Relaxed structures: TiCrN2

Biaxial strain was applied to TiCrN2 in the (110) plane. Positive strain is tensile. Indices refer to the conventional cell of the ordered crystal (P4/mmm). On the cubic axes of the simpler crystal in which Ti and Cr aren't told apart, (110) is of the type {100}. The atoms and the rest of the lattice relaxed, so that the only stress is the imposed one.

TiCrN2 (P4/mmm), -2.4% biaxial strain in the (110) plane, spin-polarized, relaxed in PBEsol (Quantum ESPRESSO):
{"group": "Cmmm", "cell": {"a": 4.058, "b": 4.201, "c": 4.034}, "sites": [["Cr", "2a", 0, 0, 0], ["N", "2b", 0, 0.5, 0], ["N", "2d", 0, 0, 0.5], ["Ti", "2c", 0, 0.5, 0.5]]}

TiCrN2 (P4/mmm), -1.2% biaxial strain in the (110) plane, spin-polarized, relaxed in PBEsol (Quantum ESPRESSO):
{"group": "Cmmm", "cell": {"a": 4.108, "b": 4.179, "c": 4.084}, "sites": [["Cr", "2a", 0, 0, 0], ["N", "2b", 0, 0.5, 0], ["N", "2d", 0, 0, 0.5], ["Ti", "2c", 0, 0.5, 0.5]]}

TiCrN2 (P4/mmm), +1.2% biaxial strain in the (110) plane, spin-polarized, relaxed in PBEsol (Quantum ESPRESSO):
{"group": "Cmmm", "cell": {"a": 4.137, "b": 4.208, "c": 4.183}, "sites": [["Cr", "2a", 0, 0, 0], ["N", "2b", 0, 0.5, 0], ["N", "2d", 0, 0, 0.5], ["Ti", "2c", 0, 0.5, 0.5]]}

TiCrN2 (P4/mmm), +2.4% biaxial strain in the (110) plane, spin-polarized, relaxed in PBEsol (Quantum ESPRESSO):
{"group": "Cmmm", "cell": {"a": 4.117, "b": 4.258, "c": 4.232}, "sites": [["Cr", "2a", 0, 0, 0], ["N", "2b", 0, 0.5, 0], ["N", "2d", 0, 0, 0.5], ["Ti", "2c", 0, 0.5, 0.5]]}

TiCrN2 (P4/mmm), +2.4% biaxial strain in the (110) plane, other dimensions held, spin-polarized, relaxed in PBEsol (Quantum ESPRESSO):
{"group": "Cmmm", "cell": {"a": 4.158, "b": 4.258, "c": 4.232}, "sites": [["Cr", "2a", 0, 0, 0], ["N", "2b", 0, 0.5, 0], ["N", "2d", 0, 0, 0.5], ["Ti", "2c", 0, 0.5, 0.5]]}
